Orthorhombic MgZr2N3 from first principles

The starting structure is a calculated one from the Alexandria database (agm005657030).

Our DFT code relaxed the cell in r2SCAN, with our DFT code's soft PAW datasets, plane waves to 500 eV, Gaussian smearing of 0.1 eV. A copy was also relaxed with PBEsol (our DFT code) and the machine-learned potential PET-MAD-S 1.6.

Computing times, on virtual CPUs of a shared AMD EPYC server
Method | k-points | One run
r2SCAN (our DFT code) | 5×7×3 | 81 s on 1 CPU
r2SCAN (VASP) | 5×7×3 | not given
PBEsol (our DFT code) | 5×7×3 | 49 s on 1 CPU
mBEEF (VASP) | 5×7×3 | not given
r2SCAN (our DFT code, second run) | 5×7×3 | 42 s on 1 CPU
HSE06 (our DFT code) | 5×7×3 | 54 s on 8 CPUs
HSEsol (our DFT code) | 5×7×3 | 50 s on 8 CPUs
PET-MAD-S 1.6 | n/a | under 1 s on 1 CPU
One run is the wall time to compute the 24-atom cell from scratch, at fixed geometry with those k-points, plus any analysis of its bands, orbitals and charges, which differs between methods.

The density of states is a broadened average over interpolated bands, and can be 20% or more from the value at the Fermi level itself.

data_MgZr2N3
_symmetry_space_group_name_H-M 'Pnma'
_symmetry_Int_Tables_number 62
_cell_length_a 6.403
_cell_length_b 4.52
_cell_length_c 9.594
_cell_angle_alpha 90
_cell_angle_beta 90
_cell_angle_gamma 90
loop_
_atom_site_label
_atom_site_fract_x
_atom_site_fract_y
_atom_site_fract_z
N1 0.3706 0.25 0.4139
N2 0.3735 0.25 0.0821
N3 0.1218 0.75 0.2493
Mg1 0.1207 0.25 0.9191
Zr1 0.1222 0.25 0.2468
Zr2 0.1293 0.25 0.5834

Property | r2SCAN | PBEsol | PET-MAD-S 1.6
Formation energy (eV/atom) | −1.743 | −1.666 | −1.783
Volume per atom (Å³) | 11.57 | 11.38 | 11.58
Bulk modulus (GPa) | n/a | 231 | 217
Density of states within 0.4 eV of E_F (states/eV per atom) | 0.17 | 0.17 | n/a
Shear modulus (GPa) | n/a | 167 | 157
Debye temperature from elasticity (K) | n/a | 769 | 747
Highest phonon at Γ (cm⁻¹) | n/a | 595 | 588

It has no band gap in r2SCAN, and the states at the Fermi level are mainly Zr d and N p. It has none in HSE06 or HSEsol either.

At 0 K, PBEsol finds no imaginary vibration at the zone centre.